Relaxed structures: Rh

In pure Rh at 4.5 GPa, every Rh atom was replaced by Al, Ni, Cu or Pd. Each began in the structure of Rh, and the atoms and the lattice relaxed at 4.5 GPa within its symmetry.

Rh (P63/mmc), at 4.5 GPa, relaxed in PBEsol (GPAW):
{"group": "P6_3/mmc", "cell": {"a": 2.683, "c": 4.325}, "sites": [["Rh", "2c", "1/3", "2/3", 0.25]]}

Rh (P63/mmc), at 4.5 GPa, relaxed in AM05 (VASP):
{"group": "P6_3/mmc", "cell": {"a": 2.666, "c": 4.295}, "sites": [["Rh", "2c", "1/3", "2/3", 0.25]]}

Rh (P63/mmc), at 4.5 GPa, relaxed in SCAN (GPAW):
{"group": "P6_3/mmc", "cell": {"a": 2.691, "c": 4.332}, "sites": [["Rh", "2c", "1/3", "2/3", 0.25]]}

Al (P63/mmc), at 4.5 GPa, relaxed in r2SCAN (VASP):
{"group": "P6_3/mmc", "cell": {"a": 2.778, "c": 4.561}, "sites": [["Al", "2c", "1/3", "2/3", 0.25]]}

Al (P63/mmc), at 4.5 GPa, relaxed in PBEsol (GPAW):
{"group": "P6_3/mmc", "cell": {"a": 2.796, "c": 4.594}, "sites": [["Al", "2c", "1/3", "2/3", 0.25]]}

Al (P63/mmc), at 4.5 GPa, relaxed in AM05 (VASP):
{"group": "P6_3/mmc", "cell": {"a": 2.79, "c": 4.58}, "sites": [["Al", "2c", "1/3", "2/3", 0.25]]}

Ni (P63/mmc), at 4.5 GPa, spin-polarized, relaxed in r2SCAN (VASP):
{"group": "P6_3/mmc", "cell": {"a": 2.434, "c": 4.04}, "sites": [["Ni", "2c", "1/3", "2/3", 0.25]]}

Ni (P63/mmc), at 4.5 GPa, spin-polarized, relaxed in AM05 (VASP):
{"group": "P6_3/mmc", "cell": {"a": 2.426, "c": 3.989}, "sites": [["Ni", "2c", "1/3", "2/3", 0.25]]}

Cu (P63/mmc), at 4.5 GPa, relaxed in r2SCAN (VASP):
{"group": "P6_3/mmc", "cell": {"a": 2.512, "c": 4.098}, "sites": [["Cu", "2c", "1/3", "2/3", 0.25]]}

Cu (P63/mmc), at 4.5 GPa, relaxed in PBEsol (GPAW):
{"group": "P6_3/mmc", "cell": {"a": 2.509, "c": 4.096}, "sites": [["Cu", "2c", "1/3", "2/3", 0.25]]}

Cu (P63/mmc), at 4.5 GPa, relaxed in AM05 (VASP):
{"group": "P6_3/mmc", "cell": {"a": 2.502, "c": 4.083}, "sites": [["Cu", "2c", "1/3", "2/3", 0.25]]}

Pd (P63/mmc), at 4.5 GPa, relaxed in r2SCAN (VASP) (doubtful):
{"group": "P6_3/mmc", "cell": {"a": 2.722, "c": 4.584}, "sites": [["Pd", "2c", "1/3", "2/3", 0.25]]}

Pd (P63/mmc), at 4.5 GPa, relaxed in PBEsol (GPAW):
{"group": "P6_3/mmc", "cell": {"a": 2.705, "c": 4.532}, "sites": [["Pd", "2c", "1/3", "2/3", 0.25]]}

Pd (P63/mmc), at 4.5 GPa, relaxed in AM05 (VASP):
{"group": "P6_3/mmc", "cell": {"a": 2.698, "c": 4.516}, "sites": [["Pd", "2c", "1/3", "2/3", 0.25]]}

Pd (P63/mmc), at 4.5 GPa, relaxed in SCAN (GPAW):
{"group": "P6_3/mmc", "cell": {"a": 2.716, "c": 4.571}, "sites": [["Pd", "2c", "1/3", "2/3", 0.25]]}
